Relaxed structures: Sc4CdCu2Zn

Biaxial strain was applied to Sc4CdCu2Zn in the (0001) plane. Positive strain is tensile. Indices refer to the conventional cell of the ordered crystal (R-3m). On the cubic axes of the simpler crystal in which Zn and Cd aren't told apart, (0001) is of the type {111}. The atoms and the rest of the lattice relaxed, so that the only stress is the imposed one.

Sc4CdCu2Zn (R-3m), relaxed in r2SCAN+D3(BJ)-ATM:
{"group": "R-3m", "cell": {"a": 4.695, "c": 23.027}, "sites": [["Cd", "3a", 0, 0, 0], ["Cu", "6c", 0, 0, 0.2514], ["Sc", "6c", 0, 0, 0.129], ["Sc", "6c", 0, 0, 0.3793], ["Zn", "3b", 0, 0, 0.5]]}

Sc4CdCu2Zn (R-3m), relaxed in HSE06:
{"group": "R-3m", "cell": {"a": 4.754, "c": 23.318}, "sites": [["Cd", "3a", 0, 0, 0], ["Cu", "6c", 0, 0, 0.2512], ["Sc", "6c", 0, 0, 0.1285], ["Sc", "6c", 0, 0, 0.3789], ["Zn", "3b", 0, 0, 0.5]]}

Sc4CdCu2Zn (R-3m), relaxed in HSEsol+SOC:
{"group": "R-3m", "cell": {"a": 4.7, "c": 23.049}, "sites": [["Cd", "3a", 0, 0, 0], ["Cu", "6c", 0, 0, 0.2512], ["Sc", "6c", 0, 0, 0.1286], ["Sc", "6c", 0, 0, 0.3789], ["Zn", "3b", 0, 0, 0.5]]}

Sc4CdCu2Zn (R-3m), -1.5% biaxial strain in the (0001) plane, relaxed in r2SCAN:
{"group": "R-3m", "cell": {"a": 4.648, "c": 23.362}, "sites": [["Cd", "3a", 0, 0, 0], ["Cu", "6c", 0, 0, 0.2507], ["Sc", "6c", 0, 0, 0.1286], ["Sc", "6c", 0, 0, 0.3799], ["Zn", "3b", 0, 0, 0.5]]}

Sc4CdCu2Zn (R-3m), -1.5% biaxial strain in the (0001) plane, relaxed in PBEsol:
{"group": "R-3m", "cell": {"a": 4.606, "c": 23.163}, "sites": [["Cd", "3a", 0, 0, 0], ["Cu", "6c", 0, 0, 0.2507], ["Sc", "6c", 0, 0, 0.1285], ["Sc", "6c", 0, 0, 0.3798], ["Zn", "3b", 0, 0, 0.5]]}

Sc4CdCu2Zn (R-3m), -1.5% biaxial strain in the (0001) plane, relaxed in r2SCAN+D3(BJ)-ATM:
{"group": "R-3m", "cell": {"a": 4.625, "c": 23.246}, "sites": [["Cd", "3a", 0, 0, 0], ["Cu", "6c", 0, 0, 0.2508], ["Sc", "6c", 0, 0, 0.1286], ["Sc", "6c", 0, 0, 0.3799], ["Zn", "3b", 0, 0, 0.5]]}

Sc4CdCu2Zn (R-3m), -1.5% biaxial strain in the (0001) plane, relaxed in HSE06:
{"group": "R-3m", "cell": {"a": 4.683, "c": 23.504}, "sites": [["Cd", "3a", 0, 0, 0], ["Cu", "6c", 0, 0, 0.2507], ["Sc", "6c", 0, 0, 0.1282], ["Sc", "6c", 0, 0, 0.3794], ["Zn", "3b", 0, 0, 0.5]]}

Sc4CdCu2Zn (R-3m), -1.5% biaxial strain in the (0001) plane, relaxed in HSEsol+SOC:
{"group": "R-3m", "cell": {"a": 4.63, "c": 23.241}, "sites": [["Cd", "3a", 0, 0, 0], ["Cu", "6c", 0, 0, 0.2508], ["Sc", "6c", 0, 0, 0.1282], ["Sc", "6c", 0, 0, 0.3794], ["Zn", "3b", 0, 0, 0.5]]}

Sc4CdCu2Zn (R-3m), -0.75% biaxial strain in the (0001) plane, relaxed in r2SCAN:
{"group": "R-3m", "cell": {"a": 4.683, "c": 23.248}, "sites": [["Cd", "3a", 0, 0, 0], ["Cu", "6c", 0, 0, 0.2511], ["Sc", "6c", 0, 0, 0.1288], ["Sc", "6c", 0, 0, 0.3796], ["Zn", "3b", 0, 0, 0.5]]}

Sc4CdCu2Zn (R-3m), -0.75% biaxial strain in the (0001) plane, relaxed in PBEsol:
{"group": "R-3m", "cell": {"a": 4.641, "c": 23.042}, "sites": [["Cd", "3a", 0, 0, 0], ["Cu", "6c", 0, 0, 0.251], ["Sc", "6c", 0, 0, 0.1287], ["Sc", "6c", 0, 0, 0.3795], ["Zn", "3b", 0, 0, 0.5]]}

Sc4CdCu2Zn (R-3m), -0.75% biaxial strain in the (0001) plane, relaxed in r2SCAN+D3(BJ)-ATM:
{"group": "R-3m", "cell": {"a": 4.66, "c": 23.132}, "sites": [["Cd", "3a", 0, 0, 0], ["Cu", "6c", 0, 0, 0.2512], ["Sc", "6c", 0, 0, 0.1288], ["Sc", "6c", 0, 0, 0.3796], ["Zn", "3b", 0, 0, 0.5]]}

Sc4CdCu2Zn (R-3m), -0.75% biaxial strain in the (0001) plane, relaxed in HSE06:
{"group": "R-3m", "cell": {"a": 4.719, "c": 23.407}, "sites": [["Cd", "3a", 0, 0, 0], ["Cu", "6c", 0, 0, 0.251], ["Sc", "6c", 0, 0, 0.1284], ["Sc", "6c", 0, 0, 0.3791], ["Zn", "3b", 0, 0, 0.5]]}

Sc4CdCu2Zn (R-3m), -0.75% biaxial strain in the (0001) plane, relaxed in HSEsol+SOC:
{"group": "R-3m", "cell": {"a": 4.665, "c": 23.142}, "sites": [["Cd", "3a", 0, 0, 0], ["Cu", "6c", 0, 0, 0.251], ["Sc", "6c", 0, 0, 0.1284], ["Sc", "6c", 0, 0, 0.3791], ["Zn", "3b", 0, 0, 0.5]]}

Sc4CdCu2Zn (R-3m), +0.75% biaxial strain in the (0001) plane, relaxed in r2SCAN:
{"group": "R-3m", "cell": {"a": 4.754, "c": 23.045}, "sites": [["Cd", "3a", 0, 0, 0], ["Cu", "6c", 0, 0, 0.2516], ["Sc", "6c", 0, 0, 0.1292], ["Sc", "6c", 0, 0, 0.379], ["Zn", "3b", 0, 0, 0.5]]}

Sc4CdCu2Zn (R-3m), +0.75% biaxial strain in the (0001) plane, relaxed in PBEsol:
{"group": "R-3m", "cell": {"a": 4.712, "c": 22.825}, "sites": [["Cd", "3a", 0, 0, 0], ["Cu", "6c", 0, 0, 0.2515], ["Sc", "6c", 0, 0, 0.1292], ["Sc", "6c", 0, 0, 0.379], ["Zn", "3b", 0, 0, 0.5]]}

Sc4CdCu2Zn (R-3m), +0.75% biaxial strain in the (0001) plane, relaxed in r2SCAN+D3(BJ)-ATM:
{"group": "R-3m", "cell": {"a": 4.73, "c": 22.929}, "sites": [["Cd", "3a", 0, 0, 0], ["Cu", "6c", 0, 0, 0.2517], ["Sc", "6c", 0, 0, 0.1293], ["Sc", "6c", 0, 0, 0.3791], ["Zn", "3b", 0, 0, 0.5]]}

Sc4CdCu2Zn (R-3m), +0.75% biaxial strain in the (0001) plane, relaxed in HSE06:
{"group": "R-3m", "cell": {"a": 4.79, "c": 23.234}, "sites": [["Cd", "3a", 0, 0, 0], ["Cu", "6c", 0, 0, 0.2514], ["Sc", "6c", 0, 0, 0.1287], ["Sc", "6c", 0, 0, 0.3787], ["Zn", "3b", 0, 0, 0.5]]}

Sc4CdCu2Zn (R-3m), +0.75% biaxial strain in the (0001) plane, relaxed in HSEsol+SOC:
{"group": "R-3m", "cell": {"a": 4.735, "c": 22.963}, "sites": [["Cd", "3a", 0, 0, 0], ["Cu", "6c", 0, 0, 0.2514], ["Sc", "6c", 0, 0, 0.1287], ["Sc", "6c", 0, 0, 0.3787], ["Zn", "3b", 0, 0, 0.5]]}

Sc4CdCu2Zn (R-3m), +1.5% biaxial strain in the (0001) plane, relaxed in r2SCAN:
{"group": "R-3m", "cell": {"a": 4.789, "c": 22.953}, "sites": [["Cd", "3a", 0, 0, 0], ["Cu", "6c", 0, 0, 0.2518], ["Sc", "6c", 0, 0, 0.1294], ["Sc", "6c", 0, 0, 0.3788], ["Zn", "3b", 0, 0, 0.5]]}

Sc4CdCu2Zn (R-3m), +1.5% biaxial strain in the (0001) plane, relaxed in PBEsol:
{"group": "R-3m", "cell": {"a": 4.747, "c": 22.728}, "sites": [["Cd", "3a", 0, 0, 0], ["Cu", "6c", 0, 0, 0.2518], ["Sc", "6c", 0, 0, 0.1294], ["Sc", "6c", 0, 0, 0.3787], ["Zn", "3b", 0, 0, 0.5]]}

Sc4CdCu2Zn (R-3m), +1.5% biaxial strain in the (0001) plane, relaxed in r2SCAN+D3(BJ)-ATM:
{"group": "R-3m", "cell": {"a": 4.766, "c": 22.837}, "sites": [["Cd", "3a", 0, 0, 0], ["Cu", "6c", 0, 0, 0.2519], ["Sc", "6c", 0, 0, 0.1295], ["Sc", "6c", 0, 0, 0.3788], ["Zn", "3b", 0, 0, 0.5]]}

Sc4CdCu2Zn (R-3m), +1.5% biaxial strain in the (0001) plane, relaxed in HSE06:
{"group": "R-3m", "cell": {"a": 4.825, "c": 23.157}, "sites": [["Cd", "3a", 0, 0, 0], ["Cu", "6c", 0, 0, 0.2515], ["Sc", "6c", 0, 0, 0.1289], ["Sc", "6c", 0, 0, 0.3785], ["Zn", "3b", 0, 0, 0.5]]}

Sc4CdCu2Zn (R-3m), +1.5% biaxial strain in the (0001) plane, relaxed in HSEsol+SOC:
{"group": "R-3m", "cell": {"a": 4.771, "c": 22.884}, "sites": [["Cd", "3a", 0, 0, 0], ["Cu", "6c", 0, 0, 0.2516], ["Sc", "6c", 0, 0, 0.1289], ["Sc", "6c", 0, 0, 0.3784], ["Zn", "3b", 0, 0, 0.5]]}

Sc4CdCu2Zn (R-3m), +1.5% biaxial strain in the (0001) plane, other dimensions held, relaxed in r2SCAN:
{"group": "R-3m", "cell": {"a": 4.789, "c": 23.142}, "sites": [["Cd", "3a", 0, 0, 0], ["Cu", "6c", 0, 0, 0.2515], ["Sc", "6c", 0, 0, 0.1292], ["Sc", "6c", 0, 0, 0.379], ["Zn", "3b", 0, 0, 0.5]]}

Sc4CdCu2Zn (R-3m), +1.5% biaxial strain in the (0001) plane, other dimensions held, relaxed in PBEsol:
{"group": "R-3m", "cell": {"a": 4.747, "c": 22.929}, "sites": [["Cd", "3a", 0, 0, 0], ["Cu", "6c", 0, 0, 0.2515], ["Sc", "6c", 0, 0, 0.1292], ["Sc", "6c", 0, 0, 0.3789], ["Zn", "3b", 0, 0, 0.5]]}

Sc4CdCu2Zn (R-3m), +1.5% biaxial strain in the (0001) plane, other dimensions held, relaxed in r2SCAN+D3(BJ)-ATM:
{"group": "R-3m", "cell": {"a": 4.766, "c": 23.027}, "sites": [["Cd", "3a", 0, 0, 0], ["Cu", "6c", 0, 0, 0.2516], ["Sc", "6c", 0, 0, 0.1293], ["Sc", "6c", 0, 0, 0.379], ["Zn", "3b", 0, 0, 0.5]]}

Sc4CdCu2Zn (R-3m), +1.5% biaxial strain in the (0001) plane, other dimensions held, relaxed in HSE06:
{"group": "R-3m", "cell": {"a": 4.825, "c": 23.317}, "sites": [["Cd", "3a", 0, 0, 0], ["Cu", "6c", 0, 0, 0.2513], ["Sc", "6c", 0, 0, 0.1287], ["Sc", "6c", 0, 0, 0.3786], ["Zn", "3b", 0, 0, 0.5]]}

Sc4CdCu2Zn (R-3m), +1.5% biaxial strain in the (0001) plane, other dimensions held, relaxed in HSEsol+SOC:
{"group": "R-3m", "cell": {"a": 4.771, "c": 23.05}, "sites": [["Cd", "3a", 0, 0, 0], ["Cu", "6c", 0, 0, 0.2514], ["Sc", "6c", 0, 0, 0.1288], ["Sc", "6c", 0, 0, 0.3786], ["Zn", "3b", 0, 0, 0.5]]}
